Relaxed structures: CuZr2

The outermost plane of Zr on both faces of a (001) film of CuZr2 was replaced by Al, Ti or Hf. The film has 6 atoms in its cell. They relaxed, at the in-plane lattice that an earlier step gave it.

A (001) film of CuZr2, about 11 Å thick, relaxed in PBEsol (GPAW):
6
Lattice="3.1866 0 0 0 3.1866 0 0 0 21.9158" pbc="T T F"
Zr 0 0 6.593
Cu 1.593 1.593 8.202
Zr 0 0 9.904
Zr 1.593 1.593 12.012
Cu 0 0 13.714
Zr 1.593 1.593 15.323

A (001) film of CuZr2, about 11 Å thick, relaxed in r2SCAN (our DFT code):
6
Lattice="3.1866 0 0 0 3.1866 0 0 0 21.9158" pbc="T T F"
Zr 0 0 6.482
Cu 1.593 1.593 8.142
Zr 0 0 9.884
Zr 1.593 1.593 12.031
Cu 0 0 13.774
Zr 1.593 1.593 15.434

A (001) film of CuZr2, about 11 Å thick, with Al for the outermost Zr, relaxed in PBEsol (GPAW):
6
Lattice="3.1866 0 0 0 3.1866 0 0 0 21.7205" pbc="T T F"
Al 0 0 6.729
Cu 1.593 1.593 7.863
Zr 0 0 9.791
Zr 1.593 1.593 11.929
Cu 0 0 13.858
Al 1.593 1.593 14.992

A (001) film of CuZr2, about 11 Å thick, with Al for the outermost Zr, relaxed in r2SCAN (our DFT code):
6
Lattice="3.1866 0 0 0 3.1866 0 0 0 21.7205" pbc="T T F"
Al 0 0 6.683
Cu 1.593 1.593 7.768
Zr 0 0 9.769
Zr 1.593 1.593 11.952
Cu 0 0 13.952
Al 1.593 1.593 15.037

A (001) film of CuZr2, about 11 Å thick, with Ti for the outermost Zr, spin-polarized, relaxed in PBEsol (GPAW):
6
Lattice="3.1866 0 0 0 3.1866 0 0 0 21.7205" pbc="T T F"
Ti 0 0 6.691
Cu 1.593 1.593 7.972
Zr 0 0 9.773
Zr 1.593 1.593 11.947
Cu 0 0 13.749
Ti 1.593 1.593 15.029

A (001) film of CuZr2, about 11 Å thick, with Ti for the outermost Zr, spin-polarized, relaxed in r2SCAN (our DFT code):
6
Lattice="3.1866 0 0 0 3.1866 0 0 0 21.7205" pbc="T T F"
Ti 0 0 6.621
Cu 1.593 1.593 7.939
Zr 0 0 9.733
Zr 1.593 1.593 11.987
Cu 0 0 13.782
Ti 1.593 1.593 15.099

A (001) film of CuZr2, about 11 Å thick, with Hf for the outermost Zr, spin-polarized, relaxed in PBEsol (GPAW):
6
Lattice="3.1866 0 0 0 3.1866 0 0 0 21.7205" pbc="T T F"
Hf 0 0 6.516
Cu 1.593 1.593 8.034
Zr 0 0 9.794
Zr 1.593 1.593 11.926
Cu 0 0 13.687
Hf 1.593 1.593 15.205
